Relaxed structures: Ti3Mo3Al2C4

Hydrostatic pressure was applied to Ti3Mo3Al2C4. The atoms and the lattice relaxed at each pressure.

Ti3Mo3Al2C4 (P-3m1), relaxed in r2SCAN (VASP):
{"group": "P-3m1", "cell": {"a": 3.061, "c": 18.514}, "sites": [["Al", "2c", 0, 0, 0.2486], ["C", "2d", "1/3", "2/3", 0.5697], ["C", "2d", "1/3", "2/3", 0.9297], ["Mo", "1a", 0, 0, 0], ["Mo", "2d", "1/3", "2/3", 0.1309], ["Ti", "1b", 0, 0, 0.5], ["Ti", "2d", "1/3", "2/3", 0.3714]]}

Ti3Mo3Al2C4 (P-3m1), relaxed in PBEsol (GPAW):
{"group": "P-3m1", "cell": {"a": 3.041, "c": 18.403}, "sites": [["Al", "2c", 0, 0, 0.249], ["C", "2d", "1/3", "2/3", 0.5694], ["C", "2d", "1/3", "2/3", 0.93], ["Mo", "1a", 0, 0, 0], ["Mo", "2d", "1/3", "2/3", 0.1306], ["Ti", "1b", 0, 0, 0.5], ["Ti", "2d", "1/3", "2/3", 0.3716]]}

Ti3Mo3Al2C4 (P-3m1), at 4 GPa, relaxed in r2SCAN (VASP):
{"group": "P-3m1", "cell": {"a": 3.042, "c": 18.382}, "sites": [["Al", "2c", 0, 0, 0.2492], ["C", "2d", "1/3", "2/3", 0.5698], ["C", "2d", "1/3", "2/3", 0.9294], ["Mo", "1a", 0, 0, 0], ["Mo", "2d", "1/3", "2/3", 0.1318], ["Ti", "1b", 0, 0, 0.5], ["Ti", "2d", "1/3", "2/3", 0.3708]]}

Ti3Mo3Al2C4 (P-3m1), at 4 GPa, relaxed in PBEsol (GPAW):
{"group": "P-3m1", "cell": {"a": 3.023, "c": 18.271}, "sites": [["Al", "2c", 0, 0, 0.2495], ["C", "2d", "1/3", "2/3", 0.5695], ["C", "2d", "1/3", "2/3", 0.9297], ["Mo", "1a", 0, 0, 0], ["Mo", "2d", "1/3", "2/3", 0.1315], ["Ti", "1b", 0, 0, 0.5], ["Ti", "2d", "1/3", "2/3", 0.3711]]}

Ti3Mo3Al2C4 (P-3m1), at 8 GPa, relaxed in r2SCAN (VASP):
{"group": "P-3m1", "cell": {"a": 3.025, "c": 18.265}, "sites": [["Al", "2c", 0, 0, 0.2497], ["C", "2d", "1/3", "2/3", 0.5699], ["C", "2d", "1/3", "2/3", 0.9292], ["Mo", "1a", 0, 0, 0], ["Mo", "2d", "1/3", "2/3", 0.1326], ["Ti", "1b", 0, 0, 0.5], ["Ti", "2d", "1/3", "2/3", 0.3703]]}

Ti3Mo3Al2C4 (P-3m1), at 8 GPa, relaxed in PBEsol (GPAW):
{"group": "P-3m1", "cell": {"a": 3.006, "c": 18.154}, "sites": [["Al", "2c", 0, 0, 0.25], ["C", "2d", "1/3", "2/3", 0.5696], ["C", "2d", "1/3", "2/3", 0.9294], ["Mo", "1a", 0, 0, 0], ["Mo", "2d", "1/3", "2/3", 0.1323], ["Ti", "1b", 0, 0, 0.5], ["Ti", "2d", "1/3", "2/3", 0.3706]]}

Ti3Mo3Al2C4 (P-3m1), at 12 GPa, relaxed in r2SCAN (VASP):
{"group": "P-3m1", "cell": {"a": 3.008, "c": 18.16}, "sites": [["Al", "2c", 0, 0, 0.2501], ["C", "2d", "1/3", "2/3", 0.57], ["C", "2d", "1/3", "2/3", 0.9289], ["Mo", "1a", 0, 0, 0], ["Mo", "2d", "1/3", "2/3", 0.1334], ["Ti", "1b", 0, 0, 0.5], ["Ti", "2d", "1/3", "2/3", 0.3699]]}

Ti3Mo3Al2C4 (P-3m1), at 12 GPa, relaxed in PBEsol (GPAW):
{"group": "P-3m1", "cell": {"a": 2.99, "c": 18.048}, "sites": [["Al", "2c", 0, 0, 0.2504], ["C", "2d", "1/3", "2/3", 0.5697], ["C", "2d", "1/3", "2/3", 0.9291], ["Mo", "1a", 0, 0, 0], ["Mo", "2d", "1/3", "2/3", 0.1331], ["Ti", "1b", 0, 0, 0.5], ["Ti", "2d", "1/3", "2/3", 0.3702]]}
